Computed properties of NbNi2Te2Se (P21/m)

The starting structure is a calculated one from the Open Quantum Materials Database.

The geometry is from r2SCAN+D3(BJ) (our DFT code, 500 eV cutoff) under symmetry constraints. Single-point runs followed with the hybrid HSE06+D3(BJ) (our DFT code). Values from rVV10 (our DFT code) follow a separate relaxation.

Computing times, on virtual CPUs of a shared AMD EPYC server
Method | k-points | One run
r2SCAN+D3(BJ) (our DFT code) | 4×8×3 | 1.8 min on 1 CPU
r2SCAN+D3(BJ) (VASP) | 4×8×3 | not given
rVV10 (our DFT code) | 4×8×3 | 88 s on 1 CPU
r2SCAN+rVV10 (our DFT code) | 4×8×3 | 1.7 min on 4 CPUs
SCAN+rVV10 (VASP) | 4×8×3 | not given
HSE06+D3(BJ) (our DFT code) | 4×8×3 | 2.6 min on 6 CPUs
HSE03+SOC (our DFT code) | 4×8×3 | 6.8 min on 16 CPUs
PBEsol+DMFT (w2dynamics) | 10×6×4 | not given
One run is the wall time to compute the 12-atom cell from scratch, at fixed geometry with those k-points, plus any analysis of its bands, orbitals and charges, which differs between methods. DMFT's k-points and times are for primitive cells, which can have fewer atoms, and one run covers its bands and all the iterations of its loop.

The properties listed below are for a state with no moment on Ni. HSE06+D3(BJ) tends to make a metal's bands too wide and its moments too large, so a GGA is often nearer to measurement. The density of states is a broadened average over interpolated bands, and can be 20% or more from the value at the Fermi level itself.

The crystal is monoclinic (P21/m). Its primitive cell in POSCAR format:
NbNi2Te2Se
1.0
7.4283 0 0.1205
0 3.5649 0
-2.8434 0 9.5865
Ni Se Nb Te
4 2 2 4
Direct
0.0489 0.75 0.43
0.9511 0.25 0.57
0.5972 0.75 0.0906
0.4028 0.25 0.9094
0.7361 0.75 0.4956
0.2639 0.25 0.5044
0.2197 0.75 0.6933
0.7803 0.25 0.3067
0.5876 0.75 0.8315
0.4124 0.25 0.1685
0.9517 0.75 0.1656
0.0483 0.25 0.8344

Formation energy (eV/atom): r2SCAN+D3(BJ) gives −0.466, rVV10 gives −0.364
Volume per atom (Å³): r2SCAN+D3(BJ) gives 21.26, rVV10 gives 22.19
Bulk modulus (GPa): rVV10 gives 40
Density of states within 0.4 eV of E_F (states/eV per atom): r2SCAN+D3(BJ) gives 0.54, HSE06+D3(BJ) gives 0.29, rVV10 gives 0.63
Shear modulus (GPa): rVV10 gives 19
Highest phonon at Γ (cm⁻¹): rVV10 gives 255

It has no band gap in r2SCAN+D3(BJ). It has none in HSE06+D3(BJ) or HSE03+SOC either. Dynamical mean-field theory (PBEsol+DMFT in w2dynamics; U = 3 eV and J = 0.48 eV on Nb d; U = 8.5 eV and J = 0.93 eV on Ni d; a static U of 3 eV on Se p and 2 eV on Te p) describes the paramagnet at 600 K. Such results depend on U and J, and some true Mott insulators stay metals. The paramagnet is a Fermi liquid. It has a mass enhancement of 1.3 and no large unscreened d moment.

At 0 K, rVV10 finds no imaginary vibration at the zone centre.